Crystal record: Sr3Fe2Ge4O14 (C2)

The starting structure is that of Ba3Fe2Ge4O14 (C2), with Ba replaced by Sr.

Method
VASP relaxed the atoms and the lattice in PBE+U, with PBE PAW potentials (O, Fe_pv, Ge_d, Sr_sv), a 520 eV cutoff, Gaussian smearing of 0.05 eV, U = 5.3 eV on Fe d and 3×3×4 k-points along the computed cell's own vectors. r2SCAN was run once at that geometry, with no U, from the same starting spins. The spins are collinear and spin–orbit coupling is left out, so no moment has an orbital part. An atom's moment is the part within a sphere round it, so the atoms' moments needn't add up to the cell's. In a test, such moments on V to Ni lay typically 0.2 to 0.4 μB from measured ordered moments. In a test, a search of spin orders like the one below ended with antiparallel spins for three in four known antiferromagnets, and with parallel ones for seven in eight ferromagnets.

Computing times, on virtual CPUs of a shared Intel Xeon server
Method | k-points | Work | Runs | Total CPU time
PBE+U (VASP) | 3×3×4 | 1 cell of 23 atoms, relaxed | 7 | 2.9 h
r2SCAN (VASP) | 3×3×4 | 1 cell of 23 atoms, fixed geometry | 1 | 76 min
A total includes any relaxation, mostly from another method's geometry, and further runs for band edges, spin states, other properties or references, whose cells and meshes can differ.

The PBE+U formation energy is against the pure elements, each relaxed by the same method but with no U on Fe. It includes the fitted corrections of Wang et al. (2021) that the Materials Project uses: −0.687 eV for each O and −2.256 eV for each Fe. In a test on known compounds, such values lay typically 0.05 eV per atom from measured enthalpies, and over 0.18 in one case of ten. It doesn't show whether the crystal is stable against other compounds.

Structure
The crystal is monoclinic, C2 (No. 5), with a = 14.733 Å, b = 8.197 Å, c = 5.245 Å, β = 92.0°. These and the sites are of the conventional cell, and the computed one has 23 atoms.

Element | Site | Position | Spin moment in PBE+U (μB) | Spin moment in r2SCAN (μB)
O | 4c | 0.0501, 0.8137, 0.2307 | 0.06 | 0.08
O | 4c | 0.0679, 0.1535, 0.2160 | −0.01 | −0.02
O | 4c | 0.1006, 0.0280, 0.7121 | 0.02 | 0.02
O | 4c | 0.1725, 0.4995, 0.1903 | 0.00 | 0.00
O | 4c | 0.3400, 0.2033, 0.3392 | 0.00 | 0.00
O | 4c | 0.0817, 0.3880, 0.6682 | −0.06 | −0.08
O | 4c | 0.2705, 0.4323, 0.6836 | 0.00 | 0.00
Fe | 2a | 0, 0.0006, 0 | 4.28 | 4.09
Fe | 2b | 0, 0.2160, 1/2 | −4.26 | −4.05
Ge | 4c | 0.3761, 0.3833, 0.5244 | 0.01 | 0.01
Ge | 4c | 0.3336, 0.0019, 0.4812 | −0.01 | −0.01
Sr | 2a | 0, 0.5585, 0 | 0.00 | 0.00
Sr | 4c | 0.2943, 0.7089, 0.0089 | 0.00 | 0.00

Results
Net spin moment of the 23-atom cell: PBE+U gives 0.00 μB, r2SCAN gives 0.00 μB
Formation energy: PBE+U gives −2.447 eV/atom
Volume: PBE+U gives 13.76 Å³ per atom

In PBE+U the state given has antiparallel spins that cancel, and a gap at the computed k-points. Its spins started with sizes of 5 μB on Fe. The crystal was first relaxed from a start with parallel spins, and one other pattern of signs was then tried at that geometry. That lay 56 meV per atom of Fe below the first state, so it was relaxed in its turn and is the one given. The first had parallel spins, with a net moment of 10.00 μB for this cell. An order that wasn't tried may lie lower. The relaxation kept the symmetry of the atoms and their starting spins. Any distortions of under 0.02 Å were then averaged out.